Relaxed structures: VWGeSi3

Films of VWGeSi3 with (010) faces were cut to different thicknesses. Each has the bulk's composition, and bare surfaces. Indices refer to the conventional cell of the ordered crystal (Amm2). The in-plane lattice was held at the bulk's, and all atoms relaxed.

VWGeSi3 (Amm2), relaxed in PBEsol (VASP):
{"group": "Amm2", "cell": {"a": 4.508, "b": 4.524, "c": 7.891}, "sites": [["Ge", "2b", 0.5, 0, 0.1633], ["Si", "2a", 0, 0, 0.3365], ["Si", "2a", 0, 0, 0.667], ["Si", "2b", 0.5, 0, 0.8362], ["V", "2a", 0, 0, 0.9971], ["W", "2b", 0.5, 0, 0.4999]]}

The (010) surface of VWGeSi3 (Amm2), 4.5 Å film, relaxed in PBEsol (VASP):
12
Lattice="7.8911 0 0 0 4.5079 0 0 0 15.262" pbc="T T F"
Ge 5.337 2.254 6.083
Si 2.517 2.254 6.343
Si 1.387 0 6.504
Si 6.53 0 6.527
V 3.93 0 6.713
W 0.027 2.254 6.895
W 3.972 2.254 8.367
V 7.875 0 8.549
Si 2.584 0 8.735
Si 5.333 0 8.758
Si 6.462 2.254 8.919
Ge 1.392 2.254 9.179

The (010) surface of VWGeSi3 (Amm2), 6.8 Å film, spin-polarized, relaxed in PBEsol (VASP):
18
Lattice="7.8911 0 0 0 4.5079 0 0 0 17.5239" pbc="T T F"
Ge 5.18 2.254 6.276
Si 1.31 0 6.547
Si 2.65 2.254 6.485
V 3.919 0 6.626
Si 6.618 0 6.573
W 0.006 2.254 6.622
V 0.003 0 8.762
Si 2.68 0 8.762
Si 5.254 0 8.762
Ge 1.313 2.254 8.762
W 3.981 2.254 8.762
Si 6.587 2.254 8.762
V 3.919 0 10.898
W 0.006 2.254 10.901
Si 1.31 0 10.977
Si 6.618 0 10.951
Si 2.65 2.254 11.039
Ge 5.18 2.254 11.248

The (010) surface of VWGeSi3 (Amm2), 9.0 Å film, relaxed in PBEsol (VASP):
24
Lattice="7.8911 0 0 0 4.5079 0 0 0 19.7859" pbc="T T F"
Ge 5.147 2.254 6.239
Si 2.638 2.254 6.46
Si 1.327 0 6.608
Si 6.637 0 6.576
W 0.019 2.254 6.566
V 3.909 0 6.653
W 3.96 2.254 8.724
Si 6.599 2.254 8.698
Si 2.664 0 8.805
Si 5.269 0 8.757
V 7.883 0 8.803
Ge 1.296 2.254 8.767
Si 1.323 0 11.029
V 3.937 0 10.983
Si 6.609 0 10.981
Ge 5.241 2.254 11.019
W 0.015 2.254 11.062
Si 2.654 2.254 11.088
V 7.855 0 13.133
Si 2.691 0 13.21
Si 5.272 0 13.178
W 3.964 2.254 13.22
Si 6.583 2.254 13.326
Ge 1.201 2.254 13.547
